Relaxed structures: MnPtNi2

In MnPtNi2, one Mn atom in 8 was replaced by Cr, Cu or Zn. All runs used one cell of 32 atoms, in which the atoms and the lattice relaxed.

MnPtNi2 (I-4m2), spin-polarized, relaxed in PBEsol:
{"group": "I-4m2", "cell": {"a": 3.622, "c": 7.312}, "sites": [["Mn", "2a", 0, 0, 0], ["Ni", "2b", 0, 0, 0.5], ["Ni", "2c", 0, 0.5, 0.25], ["Pt", "2d", 0, 0.5, 0.75]]}

Cr substituting for Mn in MnPtNi2 (I-4m2), 1 in 8, spin-polarized, relaxed in PBEsol (doubtful):
{"group": "I-4m2", "cell": {"a": 7.237, "c": 14.63}, "sites": [["Cr", "2a", 0, 0, 0], ["Mn", "2b", 0, 0, 0.5], ["Mn", "4f", 0, 0.5, 0.5001], ["Mn", "8h", 0.2499, 0.2501, 0.25], ["Ni", "2c", 0, 0.5, 0.25], ["Ni", "2d", 0, 0.5, 0.75], ["Ni", "4e", 0, 0, 0.2504], ["Ni", "8g", 0.2481, 0.2481, 0], ["Ni", "8i", 0, 0.2499, 0.1245], ["Ni", "8i", 0, 0.2507, 0.625], ["Pt", "8i", 0, 0.2489, 0.8755], ["Pt", "8i", 0, 0.25, 0.3756]]}

Cr substituting for Mn in MnPtNi2 (I-4m2), 1 in 8, spin-polarized, relaxed in r2SCAN (doubtful):
{"group": "I-4m2", "cell": {"a": 7.372, "c": 14.803}, "sites": [["Cr", "2a", 0, 0, 0], ["Mn", "2b", 0, 0, 0.5], ["Mn", "4f", 0, 0.5, 0.5001], ["Mn", "8h", 0.2499, 0.2501, 0.25], ["Ni", "2c", 0, 0.5, 0.25], ["Ni", "2d", 0, 0.5, 0.75], ["Ni", "4e", 0, 0, 0.2504], ["Ni", "8g", 0.248, 0.248, 0], ["Ni", "8i", 0, 0.2488, 0.1263], ["Ni", "8i", 0, 0.2499, 0.6267], ["Pt", "8i", 0, 0.2485, 0.8758], ["Pt", "8i", 0, 0.2489, 0.3762]]}

Cu substituting for Mn in MnPtNi2 (I-4m2), 1 in 8, spin-polarized, relaxed in PBEsol:
{"group": "I-4m2", "cell": {"a": 7.247, "c": 14.592}, "sites": [["Cu", "2a", 0, 0, 0], ["Mn", "2b", 0, 0, 0.5], ["Mn", "4f", 0, 0.5, 0.5001], ["Mn", "8h", 0.2493, 0.2507, 0.25], ["Ni", "2c", 0, 0.5, 0.25], ["Ni", "2d", 0, 0.5, 0.75], ["Ni", "4e", 0, 0, 0.25], ["Ni", "8g", 0.2494, 0.2494, 0.5], ["Ni", "8i", 0, 0.2492, 0.1251], ["Ni", "8i", 0, 0.2499, 0.6246], ["Pt", "8i", 0, 0.2501, 0.3751], ["Pt", "8i", 0, 0.2509, 0.8745]]}

Cu substituting for Mn in MnPtNi2 (I-4m2), 1 in 8, spin-polarized, relaxed in r2SCAN (doubtful):
{"group": "I-4m2", "cell": {"a": 7.374, "c": 14.734}, "sites": [["Cu", "2a", 0, 0, 0], ["Mn", "2b", 0, 0, 0.5], ["Mn", "4f", 0, 0.5, 0.5003], ["Mn", "8h", 0.2491, 0.2509, 0.25], ["Ni", "2c", 0, 0.5, 0.25], ["Ni", "2d", 0, 0.5, 0.75], ["Ni", "4e", 0, 0, 0.2501], ["Ni", "8g", 0.2492, 0.2492, 0], ["Ni", "8i", 0, 0.2481, 0.122], ["Ni", "8i", 0, 0.2499, 0.6231], ["Pt", "8i", 0, 0.2495, 0.8747], ["Pt", "8i", 0, 0.2507, 0.3747]]}

Zn substituting for Mn in MnPtNi2 (I-4m2), 1 in 8, spin-polarized, relaxed in PBEsol:
{"group": "I-4m2", "cell": {"a": 7.253, "c": 14.623}, "sites": [["Mn", "2b", 0, 0, 0.5], ["Mn", "4f", 0, 0.5, 0], ["Mn", "8h", 0.2494, 0.2506, 0.25], ["Ni", "2c", 0, 0.5, 0.25], ["Ni", "2d", 0, 0.5, 0.75], ["Ni", "4e", 0, 0, 0.2498], ["Ni", "8g", 0.2482, 0.2482, 0.5], ["Ni", "8i", 0, 0.2496, 0.6244], ["Ni", "8i", 0, 0.2505, 0.1257], ["Pt", "8i", 0, 0.25, 0.3749], ["Pt", "8i", 0, 0.2517, 0.8744], ["Zn", "2a", 0, 0, 0]]}

Zn substituting for Mn in MnPtNi2 (I-4m2), 1 in 8, spin-polarized, relaxed in r2SCAN (doubtful):
{"group": "I-4m2", "cell": {"a": 7.385, "c": 14.735}, "sites": [["Mn", "2b", 0, 0, 0.5], ["Mn", "4f", 0, 0.5, 0.5001], ["Mn", "8h", 0.2492, 0.2508, 0.25], ["Ni", "2c", 0, 0.5, 0.25], ["Ni", "2d", 0, 0.5, 0.75], ["Ni", "4e", 0, 0, 0.2497], ["Ni", "8g", 0.2491, 0.2491, 0.5], ["Ni", "8i", 0, 0.2497, 0.1227], ["Ni", "8i", 0, 0.2498, 0.6231], ["Pt", "8i", 0, 0.2503, 0.8747], ["Pt", "8i", 0, 0.2503, 0.3745], ["Zn", "2a", 0, 0, 0]]}
